Relaxed structures: Li2Be2PAs

In Li2Be2PAs, every As atom was replaced by Sb or Bi. Each began in the structure of Li2Be2PAs, and the atoms and the lattice relaxed within its symmetry.

Li2Be2PAs (P4mm), relaxed in WC (GPAW):
{"group": "P4mm", "cell": {"a": 3.668, "c": 6.104}, "sites": [["As", "1a", 0, 0, 0.4336], ["Be", "2c", 0, 0.5, 0.6631], ["Li", "1a", 0, 0, 0.0027], ["Li", "1b", 0.5, 0.5, 0.3001], ["P", "1b", 0.5, 0.5, 0.8745]]}

Li2Be2PSb (P4mm), relaxed in WC (GPAW):
{"group": "P4mm", "cell": {"a": 3.811, "c": 6.35}, "sites": [["Be", "2c", 0, 0.5, 0.6784], ["Li", "1a", 0, 0, 0.989], ["Li", "1b", 0.5, 0.5, 0.2853], ["P", "1b", 0.5, 0.5, 0.8761], ["Sb", "1a", 0, 0, 0.4297]]}

Li2Be2PBi (P4mm), relaxed in WC (GPAW):
{"group": "P4mm", "cell": {"a": 3.859, "c": 6.447}, "sites": [["Be", "2c", 0, 0.5, 0.6847], ["Bi", "1a", 0, 0, 0.4266], ["Li", "1a", 0, 0, 0.9845], ["Li", "1b", 0.5, 0.5, 0.2794], ["P", "1b", 0.5, 0.5, 0.8773]]}

Li2Be2PSb (P4mm), held on the lattice of Li2Be2PAs, relaxed in WC (GPAW):
{"group": "P4mm", "cell": {"a": 3.668, "c": 6.104}, "sites": [["Be", "2c", 0, 0.5, 0.6792], ["Li", "1a", 0, 0, 0.9854], ["Li", "1b", 0.5, 0.5, 0.2885], ["P", "1b", 0.5, 0.5, 0.8851], ["Sb", "1a", 0, 0, 0.4197]]}
